Relaxed structures: Pt4Ni3

In Pt4Ni3, the spins of the Ni atoms were started parallel, alternating in sign from one plane of Ni to the next, or absent. Indices refer to the conventional cell of the ordered crystal (R3). On the cubic axes of the simpler crystal in which Ni and Pt aren't told apart, (0001) is of the type {111}. The atoms, the lattice and the sizes of the moments relaxed in each state.

Pt4Ni3 (R3), spins ferromagnetic, relaxed in PBEsol (VASP):
{"group": "R3", "cell": {"a": 7.026, "c": 6.498}, "sites": [["Ni", "9b", 0.0462, 0.2363, 0.0001], ["Pt", "3a", 0, 0, 0.3197], ["Pt", "9b", 0.1422, 0.7148, 0.3383]]}

Pt4Ni3 (R3), spins ferromagnetic, relaxed in rVV10 (our DFT code):
{"group": "R3", "cell": {"a": 7.194, "c": 6.653}, "sites": [["Ni", "9b", 0.0459, 0.2362, 0], ["Pt", "3a", 0, 0, 0.3179], ["Pt", "9b", 0.1423, 0.715, 0.3389]]}

Pt4Ni3 (R3), spins ferromagnetic, relaxed in HSE12s (our DFT code) (doubtful):
{"group": "R3", "cell": {"a": 7.198, "c": 6.705}, "sites": [["Ni", "9b", 0.0542, 0.2401, 0.0038], ["Pt", "3a", 0, 0, 0.3192], ["Pt", "9b", 0.1392, 0.7078, 0.3347]]}

Pt4Ni3 (R3), spins ferromagnetic, relaxed in HSE06 (our DFT code):
{"group": "R3", "cell": {"a": 7.141, "c": 6.661}, "sites": [["Ni", "9b", 0.0524, 0.2375, 0.0028], ["Pt", "3a", 0, 0, 0.3248], ["Pt", "9b", 0.1361, 0.7056, 0.3338]]}

Pt4Ni3 (R3), spins alternating (0001) planes, relaxed in r2SCAN (our DFT code):
{"group": "R3", "cell": {"a": 7.05, "c": 6.606}, "sites": [["Ni", "9b", 0.1492, 0.4368, 0.6655], ["Pt", "3a", 0, 0, 0.6789], ["Pt", "9b", 0.0489, 0.8095, 0.33]]}

Pt4Ni3 (R3), spins alternating (0001) planes, relaxed in PBEsol (VASP):
{"group": "R3", "cell": {"a": 7.015, "c": 6.485}, "sites": [["Ni", "9b", 0.1437, 0.4308, 0.6666], ["Pt", "3a", 0, 0, 0.6794], ["Pt", "9b", 0.0482, 0.8087, 0.3287]]}

Pt4Ni3 (R3), spins alternating (0001) planes, relaxed in HSE06 (our DFT code):
{"group": "R3", "cell": {"a": 7.15, "c": 6.691}, "sites": [["Ni", "9b", 0.1478, 0.428, 0.6628], ["Pt", "3a", 0, 0, 0.6774], ["Pt", "9b", 0.0412, 0.8052, 0.3332]]}

Pt4Ni3 (R3), no spin, relaxed in r2SCAN (our DFT code):
{"group": "R3", "cell": {"a": 7.053, "c": 6.514}, "sites": [["Ni", "9b", 0.0463, 0.236, 0.0001], ["Pt", "3a", 0, 0, 0.3194], ["Pt", "9b", 0.1421, 0.7148, 0.3384]]}

Pt4Ni3 (R3), no spin, relaxed in PBEsol (VASP):
{"group": "R3", "cell": {"a": 7.016, "c": 6.482}, "sites": [["Ni", "9b", 0.0462, 0.236, 0], ["Pt", "3a", 0, 0, 0.3205], ["Pt", "9b", 0.142, 0.7148, 0.3381]]}

Pt4Ni3 (R3), no spin, relaxed in rVV10 (our DFT code):
{"group": "R3", "cell": {"a": 7.181, "c": 6.636}, "sites": [["Ni", "9b", 0.0459, 0.2358, 0.9999], ["Pt", "3a", 0, 0, 0.3189], ["Pt", "9b", 0.1421, 0.715, 0.3387]]}

Pt4Ni3 (R3), no spin, relaxed in HSE12s (our DFT code):
{"group": "R3", "cell": {"a": 7.014, "c": 6.715}, "sites": [["Ni", "9b", 0.0492, 0.2343, 0.0058], ["Pt", "3a", 0, 0, 0.3218], ["Pt", "9b", 0.1245, 0.6926, 0.3319]]}

Pt4Ni3 (R3), no spin, relaxed in HSE06 (our DFT code):
{"group": "R3", "cell": {"a": 7.107, "c": 6.392}, "sites": [["Ni", "9b", 0.0452, 0.2364, 0.9993], ["Pt", "3a", 0, 0, 0.3209], ["Pt", "9b", 0.1478, 0.723, 0.3387]]}
